Relaxed structures: Ta2MnS2Se4

In Ta2MnS2Se4, the spins of the Mn atoms were started parallel, alternating in sign from one plane of Mn to the next, or absent. Indices refer to the conventional cell of the ordered crystal (P3m1). The atoms, the lattice and the sizes of the moments relaxed in each state.

Ta2MnS2Se4 (P3m1), spins ferromagnetic, relaxed in rev-vdW-DF2 (VASP):
{"group": "P3m1", "cell": {"a": 3.388, "c": 18.955}, "sites": [["Mn", "1a", 0, 0, 0.6558], ["S", "1b", "1/3", "2/3", 0.585], ["S", "1b", "1/3", "2/3", 0.7262], ["Se", "1a", 0, 0, 0.2489], ["Se", "1a", 0, 0, 0.4286], ["Se", "1b", "1/3", "2/3", 0.0856], ["Se", "1b", "1/3", "2/3", 0.9058], ["Ta", "1a", 0, 0, 0.9955], ["Ta", "1b", "1/3", "2/3", 0.3388]]}

Ta2MnS2Se4 (P3m1), spins alternating (0001) planes, relaxed in rev-vdW-DF2 (VASP):
{"group": "P3m1", "cell": {"a": 3.388, "c": 18.946}, "sites": [["Mn", "1a", 0, 0, 0.3443], ["S", "1b", "1/3", "2/3", 0.2739], ["S", "1b", "1/3", "2/3", 0.415], ["Se", "1a", 0, 0, 0.5713], ["Se", "1a", 0, 0, 0.7511], ["Se", "1b", "1/3", "2/3", 0.0942], ["Se", "1b", "1/3", "2/3", 0.9144], ["Ta", "1a", 0, 0, 0.0046], ["Ta", "1b", "1/3", "2/3", 0.6611]]}

Ta2MnS2Se4 (started in P3m1), spins alternating (10-10) planes, relaxed in rev-vdW-DF2 (VASP):
{"group": "Cm", "cell": {"a": 5.843, "b": 3.418, "c": 18.489, "beta": 96.02}, "sites": [["Mn", "2a", 0.1093, 0, 0.6652], ["S", "2a", 0.2543, 0.5, 0.5926], ["S", "2a", 0.302, 0.5, 0.7376], ["Se", "2a", 0.0152, 0.5, 0.8936], ["Se", "2a", 0.0407, 0, 0.4314], ["Se", "2a", 0.0767, 0.5, 0.0784], ["Se", "2a", 0.4792, 0.5, 0.2465], ["Ta", "2a", 0.1755, 0.5, 0.3389], ["Ta", "2a", 0.3804, 0.5, 0.986]]}

Ta2MnS2Se4 (P3m1), no spin, relaxed in rev-vdW-DF2 (VASP):
{"group": "P3m1", "cell": {"a": 3.347, "c": 18.965}, "sites": [["Mn", "1a", 0, 0, 0.6565], ["S", "1b", "1/3", "2/3", 0.5868], ["S", "1b", "1/3", "2/3", 0.7253], ["Se", "1a", 0, 0, 0.2486], ["Se", "1a", 0, 0, 0.4299], ["Se", "1b", "1/3", "2/3", 0.0853], ["Se", "1b", "1/3", "2/3", 0.9041], ["Ta", "1a", 0, 0, 0.9944], ["Ta", "1b", "1/3", "2/3", 0.3393]]}
